NiZnF4 (I-4)

This crystal was modelled from PdZnF4 (I-4) by replacing Pd by Ni.

How was it computed?
Our DFT code relaxed the cell in PBEsol, with our DFT code's soft PAW datasets, plane waves to 420 eV, Gaussian smearing of 0.02 eV. A copy was also relaxed with the machine-learned potential PET-OMat-S.

Computing times, on virtual CPUs of a shared AMD EPYC server
Method | k-points | One run
PBEsol (our DFT code) | 7×7×7 | 49 s on 1 CPU
HSE06 (VASP) | 5×5×5 | not given
PET-OMat-S | n/a | under 1 s on 1 CPU
PBEsol+DMFT (w2dynamics) | 8×8×8 | not given
One run is the wall time to compute the 6-atom cell from scratch, at fixed geometry with those k-points, plus any analysis of its bands, orbitals and charges, which differs between methods. Semilocal runs correct the energies, forces and stresses of HSE06 (VASP) for a coarse k-mesh, and a single run's time leaves them out. DMFT's k-points and times are for primitive cells, which can have fewer atoms, and one run covers its bands and all the iterations of its loop.

The cell's proportions changed by 41% as it relaxed. A machine-learned potential finds that this structure, once disturbed, distorts and gains at least 173 meV per atom. PBEsol often misses the gap of magnetic compounds like this one. Bulk NiZnF4 was computed with parallel spins. At its relaxed geometry under PBEsol, the lower of two antiparallel starts ends within 15 meV per magnetic atom, so the true order is left open.

Where are the atoms?
The crystal is tetragonal (I-4). Its primitive cell in extended XYZ format, in Å:
6
Lattice="3.0063 -3.0063 -2.8644 -3.0063 3.0063 -2.8644 3.0063 3.0063 2.8644" pbc="T T T"
F 1.381 0.858 -0.997
F 2.148 -1.625 -1.867
F 4.632 -0.858 -0.997
F 3.864 1.625 -1.867
Zn 0 0 0
Ni 3.006 0 -1.432

Zn has 4 F at 1.91 Å; Ni has 4 F at 1.89 Å.

What does the calculation predict?
Property | PBEsol | PET-OMat-S
Formation energy (eV/atom) | −1.707 | n/a
Spin moment per atom (μB) | 0.33 | n/a
Volume per atom (Å³) | 17.26 | 19.35
Highest TO phonon at Γ (cm⁻¹) | 532 | 521

It has no band gap in PBEsol. LDA in the program GPAW has no result, as it relaxes the parent to another structure. Local-orbital LDA in the program SIESTA has no result, as it relaxes the parent to another structure. Dynamical mean-field theory (PBEsol+DMFT in w2dynamics; U = 8.9 eV and J = 0.93 eV on Ni d; a static U of 12 eV on F p) describes the paramagnet at 600 K. Such results depend on U and J. The paramagnet is an insulator, but the Monte Carlo doesn't settle the size of its gap. It has unscreened d moments of up to 1.9 μB.

What is known of its stability?
At 0 K, PBEsol finds it unstable, with imaginary vibration at the zone centre (down to 1103i cm⁻¹).